Relaxed structures: Hf2Zr2Si3Ge

Biaxial strain was applied to Hf2Zr2Si3Ge in the (001) plane. Positive strain is tensile. Indices refer to the conventional cell of the ordered crystal (Pm). The atoms and the rest of the lattice relaxed, so that the only stress is the imposed one.

Hf2Zr2Si3Ge (Pm), -2.4% biaxial strain in the (001) plane, relaxed in PBEsol (VASP):
{"group": "Pm", "cell": {"a": 5.147, "b": 3.656, "c": 7.571, "beta": 109.72}, "sites": [["Ge", "1a", 0.5318, 0, 0.7091], ["Hf", "1a", 0.9832, 0, 0.5671], ["Hf", "1a", 0.9908, 0, 0.0719], ["Si", "1a", 0.5409, 0, 0.2115], ["Si", "1b", 0.8602, 0.5, 0.2891], ["Si", "1b", 0.8688, 0.5, 0.7915], ["Zr", "1b", 0.4075, 0.5, 0.4246], ["Zr", "1b", 0.4108, 0.5, 0.9352]]}

Hf2Zr2Si3Ge (Pm), -1.2% biaxial strain in the (001) plane, relaxed in PBEsol (VASP):
{"group": "Pm", "cell": {"a": 5.21, "b": 3.701, "c": 7.506, "beta": 110.2}, "sites": [["Ge", "1a", 0.5327, 0, 0.7087], ["Hf", "1a", 0.9842, 0, 0.5688], ["Hf", "1a", 0.9918, 0, 0.0733], ["Si", "1a", 0.5421, 0, 0.2112], ["Si", "1b", 0.8593, 0.5, 0.2894], ["Si", "1b", 0.8677, 0.5, 0.7919], ["Zr", "1b", 0.4069, 0.5, 0.4233], ["Zr", "1b", 0.4094, 0.5, 0.9334]]}

Hf2Zr2Si3Ge (Pm), +1.2% biaxial strain in the (001) plane, relaxed in PBEsol (VASP):
{"group": "Pm", "cell": {"a": 5.337, "b": 3.791, "c": 7.385, "beta": 111.09}, "sites": [["Ge", "1a", 0.5339, 0, 0.7084], ["Hf", "1a", 0.9857, 0, 0.5716], ["Hf", "1a", 0.9935, 0, 0.0758], ["Si", "1a", 0.5441, 0, 0.2109], ["Si", "1b", 0.8578, 0.5, 0.2897], ["Si", "1b", 0.866, 0.5, 0.7922], ["Zr", "1b", 0.406, 0.5, 0.421], ["Zr", "1b", 0.4072, 0.5, 0.9304]]}

Hf2Zr2Si3Ge (Pm), +2.4% biaxial strain in the (001) plane, relaxed in PBEsol (VASP):
{"group": "Pm", "cell": {"a": 5.4, "b": 3.836, "c": 7.334, "beta": 111.52}, "sites": [["Ge", "1a", 0.5341, 0, 0.7084], ["Hf", "1a", 0.9861, 0, 0.5727], ["Hf", "1a", 0.994, 0, 0.0767], ["Si", "1a", 0.5446, 0, 0.2109], ["Si", "1b", 0.8574, 0.5, 0.2897], ["Si", "1b", 0.8655, 0.5, 0.7922], ["Zr", "1b", 0.4059, 0.5, 0.4202], ["Zr", "1b", 0.4064, 0.5, 0.9293]]}

Hf2Zr2Si3Ge (Pm), +2.4% biaxial strain in the (001) plane, other dimensions held, relaxed in PBEsol (VASP):
{"group": "Pm", "cell": {"a": 5.4, "b": 3.836, "c": 7.466, "beta": 111.11}, "sites": [["Ge", "1a", 0.5328, 0, 0.7082], ["Hf", "1a", 0.9845, 0, 0.5713], ["Hf", "1a", 0.993, 0, 0.0756], ["Si", "1a", 0.5436, 0, 0.2109], ["Si", "1b", 0.8584, 0.5, 0.2897], ["Si", "1b", 0.8671, 0.5, 0.7924], ["Zr", "1b", 0.4068, 0.5, 0.421], ["Zr", "1b", 0.408, 0.5, 0.9309]]}
